Relaxed structures: Sb2SeTe2

One point defect at a time was put into Sb2SeTe2: Te-on-Se antisite (6-fold site); Te vacancy (site 1 of 4); O interstitial. The perfect cell has 30 atoms. Its lattice was held, and the atoms relaxed.

Sb2SeTe2 (P1), relaxed in r2SCAN+D3(BJ) (VASP):
30
Lattice="0.8684 4.196 -7.2081 -10.1929 -2.098 0.0536 -0.8684 8.392 7.2081" pbc="T T T"
Sb -1.388 4.193 -5.078
Te -6.049 2.103 -4.338
Te -9.718 4.196 -3.555
Te -3.214 4.192 -2.768
Te -3.214 8.388 -2.768
Sb -8.006 2.102 -2.036
Sb -8.006 6.298 -2.036
Sb -1.618 2.094 -1.352
Sb -1.618 6.29 -1.352
Sb -1.618 10.486 -1.352
Se -6.62 0.001 -0.73
Se -6.62 4.197 -0.73
Se -6.62 8.393 -0.73
Se -10.15 2.098 0.05
Se -10.15 6.294 0.05
Se -10.15 10.49 0.05
Te -3.819 2.094 0.731
Te -3.819 6.29 0.731
Te -3.819 10.486 0.731
Sb -8.405 0.004 1.377
Sb -8.405 4.2 1.377
Sb -8.405 8.396 1.377
Sb -2.256 4.193 2.13
Sb -2.256 8.389 2.13
Te -6.917 2.103 2.87
Te -6.917 6.299 2.87
Te -10.587 4.196 3.654
Te -10.587 8.392 3.654
Te -4.082 8.388 4.44
Sb -8.874 6.298 5.172

Sb2SeTe2 (P1), relaxed in PBE+D3(BJ) (VASP):
30
Lattice="0.8607 4.1902 -7.1999 -9.8452 -2.0951 0.0846 -0.8607 8.3805 7.1999" pbc="T T T"
Sb -1.364 4.19 -5.077
Te -5.716 2.102 -4.3
Te -9.365 4.19 -3.524
Te -3.221 4.184 -2.76
Te -3.221 8.374 -2.76
Sb -7.66 2.096 -2
Sb -7.66 6.287 -2
Sb -1.623 2.093 -1.343
Sb -1.623 6.283 -1.343
Sb -1.623 10.473 -1.343
Se -6.254 0.004 -0.705
Se -6.254 4.194 -0.705
Se -6.254 8.384 -0.705
Se -9.812 2.095 0.095
Se -9.812 6.285 0.095
Se -9.812 10.475 0.095
Te -3.812 2.092 0.721
Te -3.812 6.282 0.721
Te -3.812 10.472 0.721
Sb -8.092 0.002 1.402
Sb -8.092 4.192 1.402
Sb -8.092 8.382 1.402
Sb -2.224 4.19 2.123
Sb -2.224 8.38 2.123
Te -6.577 2.102 2.899
Te -6.577 6.292 2.899
Te -10.226 4.19 3.676
Te -10.226 8.381 3.676
Te -4.081 8.374 4.44
Sb -8.521 6.287 5.2

A neutral Te-on-Se antisite (6-fold site) in Sb2SeTe2 (P1), 30-atom cell, relaxed in r2SCAN+D3(BJ) (VASP):
30
Lattice="0.8684 4.196 -7.2081 -10.1929 -2.098 0.0536 -0.8684 8.392 7.2081" pbc="T T T"
Te -9.305 2.099 -7.123
Sb -1.467 4.196 -5.045
Te -6.033 2.105 -4.323
Te -9.712 4.191 -3.564
Te -3.248 8.336 -2.809
Te -3.322 4.247 -2.744
Sb -8.013 2.101 -2.034
Sb -8.006 6.295 -2.033
Sb -1.687 2.145 -1.395
Sb -1.631 6.289 -1.357
Sb -1.678 10.436 -1.389
Se -6.602 0.013 -0.733
Se -6.627 4.197 -0.733
Se -6.6 8.384 -0.731
Se -10.15 2.099 0.05
Se -10.155 6.291 0.049
Te -3.832 2.104 0.723
Te -3.802 6.296 0.732
Te -3.833 10.473 0.728
Sb -8.352 0.05 1.414
Sb -8.401 4.2 1.382
Sb -8.335 8.35 1.409
Sb -2.242 4.189 2.126
Sb -2.232 8.389 2.129
Te -6.885 2.154 2.908
Te -6.824 6.245 2.857
Te -10.584 4.202 3.658
Te -10.578 8.392 3.652
Te -4.095 8.386 4.42
Sb -8.807 6.301 5.136

A neutral Te-on-Se antisite (6-fold site) in Sb2SeTe2 (P1), 30-atom cell, relaxed in PBE+D3(BJ) (VASP):
30
Lattice="0.8607 4.1902 -7.1999 -9.8452 -2.0951 0.0846 -0.8607 8.3805 7.1999" pbc="T T T"
Te -8.968 2.095 -7.081
Sb -1.448 4.193 -5.033
Te -5.702 2.105 -4.285
Te -9.36 4.182 -3.536
Te -3.25 8.323 -2.792
Te -3.325 4.238 -2.732
Sb -7.666 2.097 -2
Sb -7.662 6.283 -1.998
Sb -1.686 2.146 -1.385
Sb -1.684 10.424 -1.381
Sb -1.621 6.281 -1.348
Se -6.237 0.015 -0.707
Se -6.265 4.196 -0.706
Se -6.237 8.37 -0.709
Se -9.813 2.095 0.094
Se -9.809 6.284 0.095
Te -3.826 2.105 0.719
Te -3.791 6.285 0.718
Te -3.83 10.459 0.72
Sb -8.033 0.052 1.435
Sb -8.097 4.194 1.403
Sb -8.022 8.327 1.434
Sb -2.212 4.187 2.118
Sb -2.207 8.38 2.121
Te -6.549 2.152 2.93
Te -6.486 6.237 2.886
Te -10.225 4.2 3.683
Te -10.217 8.38 3.674
Te -4.094 8.37 4.423
Sb -8.459 6.288 5.161

A neutral Te vacancy (site 1 of 4) in Sb2SeTe2 (P1), 30-atom cell, relaxed in r2SCAN+D3(BJ) (VASP):
29
Lattice="0.8684 4.196 -7.2081 -10.1929 -2.098 0.0536 -0.8684 8.392 7.2081" pbc="T T T"
Sb -7.38 3.6 -5.842
Sb -1.484 4.197 -5.065
Te 0.429 2.145 -3.636
Te -9.695 4.194 -3.555
Te -3.305 4.143 -2.822
Te -3.265 8.364 -2.712
Sb -7.983 6.332 -2.088
Sb -8.158 2.161 -1.855
Sb -1.734 2.112 -1.491
Sb -1.69 10.409 -1.373
Sb -1.489 6.338 -1.285
Se -6.617 8.488 -0.767
Se -6.644 -0.106 -0.699
Se -6.624 4.187 -0.659
Se -9.97 2.116 0.021
Se -0.114 8.349 0.01
Te -3.919 2.103 0.748
Te -3.81 6.297 0.723
Te -3.859 10.451 0.758
Sb -8.299 8.834 1.286
Sb -8.269 4.232 1.493
Sb -2.241 8.402 2.129
Sb -2.411 4.177 2.169
Te -6.815 6.415 2.838
Te -6.909 2.091 2.954
Te -10.609 4.159 3.658
Te -4.144 8.4 4.424
Sb -8.774 6.334 4.988
Se -10.943 6.328 7.233

A neutral Te vacancy (site 1 of 4) in Sb2SeTe2 (P1), 30-atom cell, relaxed in PBE+D3(BJ) (VASP):
29
Lattice="0.8607 4.1902 -7.1999 -9.8452 -2.0951 0.0846 -0.8607 8.3805 7.1999" pbc="T T T"
Sb -7.117 3.744 -5.745
Sb -1.395 4.187 -5.077
Te -9.34 4.185 -3.545
Te -3.247 4.161 -2.804
Te -3.261 8.343 -2.738
Sb -7.649 6.289 -2.004
Sb -7.794 2.104 -1.857
Sb -1.684 2.112 -1.432
Sb -1.708 10.434 -1.357
Sb -1.516 6.319 -1.295
Se -6.295 -0.051 -0.675
Se -6.277 4.191 -0.659
Se -6.268 8.439 -0.712
Se -0.021 8.372 0.015
Se -9.656 2.072 0.077
Te -3.841 2.092 0.709
Te -3.782 6.297 0.698
Te -3.844 10.452 0.769
Sb -7.997 8.785 1.405
Sb -8.04 4.224 1.476
Sb -2.203 8.39 2.125
Sb -2.312 4.181 2.162
Te -6.534 6.406 2.846
Te -6.601 2.019 2.902
Te -10.224 8.414 3.638
Te -10.248 4.161 3.685
Te -4.12 8.409 4.404
Sb -8.47 6.301 5.089
Se -10.646 6.291 7.244

A neutral O interstitial in Sb2SeTe2 (P1), 30-atom cell, relaxed in r2SCAN+D3(BJ) (VASP):
31
Lattice="0.8684 4.196 -7.2081 -10.1929 -2.098 0.0536 -0.8684 8.392 7.2081" pbc="T T T"
Sb -1.45 4.23 -5.334
Te -6.055 2.098 -4.359
O -2.999 4.592 -4.117
Te 0.401 6.233 -3.632
Te -3.25 8.325 -2.791
Te -3.49 4.087 -2.297
Sb -8.019 2.074 -2.061
Sb -8.059 6.269 -2.115
Sb -1.549 2.067 -1.415
Sb -1.657 10.424 -1.42
Sb -1.682 6.245 -1.248
Se -6.646 -0.007 -0.755
Se -6.649 8.36 -0.811
Se -6.695 4.195 -0.74
Se -10.168 2.078 0.036
Se -10.179 6.291 0.04
Te -3.829 2.195 0.551
Te -3.856 10.429 0.633
Te -3.842 6.309 0.789
Sb -8.389 8.375 1.291
Sb -8.443 -0.037 1.379
Sb -8.431 4.192 1.364
Sb -2.257 4.153 2.142
Sb -2.27 8.409 2.108
Te -6.943 2.072 2.848
Te -6.912 6.285 2.811
Te -10.618 4.194 3.62
Te -10.613 8.436 3.574
Te -4.094 8.386 4.41
Sb -8.884 6.31 5.113
Se -10.948 6.243 7.169

A neutral O interstitial in Sb2SeTe2 (P1), 30-atom cell, relaxed in PBE+D3(BJ) (VASP):
31
Lattice="0.8607 4.1902 -7.1999 -9.8452 -2.0951 0.0846 -0.8607 8.3805 7.1999" pbc="T T T"
Sb -1.382 4.219 -5.337
Te -5.717 2.098 -4.306
O -2.958 4.639 -4.13
Te 0.408 6.221 -3.63
Te -3.253 8.305 -2.784
Te -3.47 4.074 -2.303
Sb -7.729 6.268 -2.078
Sb -7.679 2.071 -2.022
Sb -1.523 2.046 -1.419
Sb -1.659 10.411 -1.405
Sb -1.668 6.243 -1.255
Se -6.275 8.338 -0.791
Se -6.278 -0.006 -0.718
Se -6.371 4.202 -0.694
Se -9.822 2.067 0.089
Se -9.841 6.286 0.089
Te -3.802 2.18 0.534
Te -3.847 10.42 0.634
Te -3.838 6.293 0.77
Sb -8.05 8.358 1.32
Sb -8.115 -0.034 1.408
Sb -8.144 4.179 1.408
Sb -2.234 4.153 2.119
Sb -2.249 8.395 2.097
Te -6.612 2.079 2.873
Te -6.573 6.274 2.855
Te -10.233 8.414 3.585
Te -10.27 4.198 3.654
Te -4.092 8.366 4.417
Sb -8.525 6.301 5.14
Se -10.603 6.231 7.196
